Relaxed structures: BaAlSiH

Biaxial strain was applied to BaAlSiH in the (10-10) plane. Positive strain is tensile. Indices refer to the conventional cell of the ordered crystal (P3m1). The atoms and the rest of the lattice relaxed, so that the only stress is the imposed one.

BaAlSiH (P3m1), relaxed in PBEsol (GPAW):
{"group": "P3m1", "cell": {"a": 4.307, "c": 5.085}, "sites": [["Al", "1a", 0, 0, 0.4694], ["Ba", "1b", "1/3", "2/3", 0.0048], ["H", "1a", 0, 0, 0.1251], ["Si", "1c", "2/3", "1/3", 0.5437]]}

BaAlSiH (P3m1), +1% biaxial strain in the (10-10) plane, relaxed in PBEsol (GPAW):
{"group": "Cm", "cell": {"a": 7.422, "b": 4.35, "c": 5.136, "beta": 90.33}, "sites": [["Al", "2a", 0.3334, 0, 0.5318], ["Ba", "2a", 0.4989, 0.5, 0.9959], ["H", "2a", 0.3336, 0, 0.8731], ["Si", "2a", 0.1675, 0.5, 0.4563]]}

BaAlSiH (P3m1), +2% biaxial strain in the (10-10) plane, relaxed in PBEsol (GPAW):
{"group": "Cm", "cell": {"a": 7.384, "b": 4.393, "c": 5.187, "beta": 90.67}, "sites": [["Al", "2a", 0.3336, 0, 0.5329], ["Ba", "2a", 0.4977, 0.5, 0.9965], ["H", "2a", 0.3338, 0, 0.8714], ["Si", "2a", 0.1683, 0.5, 0.4562]]}

BaAlSiH (P3m1), +3% biaxial strain in the (10-10) plane, relaxed in PBEsol (GPAW):
{"group": "Cm", "cell": {"a": 7.346, "b": 4.436, "c": 5.237, "beta": 91.02}, "sites": [["Al", "2a", 0.3338, 0, 0.534], ["Ba", "2a", 0.4965, 0.5, 0.9972], ["H", "2a", 0.3339, 0, 0.8699], ["Si", "2a", 0.1691, 0.5, 0.456]]}

BaAlSiH (P3m1), +3% biaxial strain in the (10-10) plane, other dimensions held, relaxed in PBEsol (GPAW):
{"group": "Cm", "cell": {"a": 7.46, "b": 4.436, "c": 5.237, "beta": 90.0}, "sites": [["Al", "2a", 0.334, 0, 0.4662], ["Ba", "2a", 0.4975, 0.5, 0.003], ["H", "2a", 0.3332, 0, 0.1301], ["Si", "2a", 0.1687, 0.5, 0.5436]]}
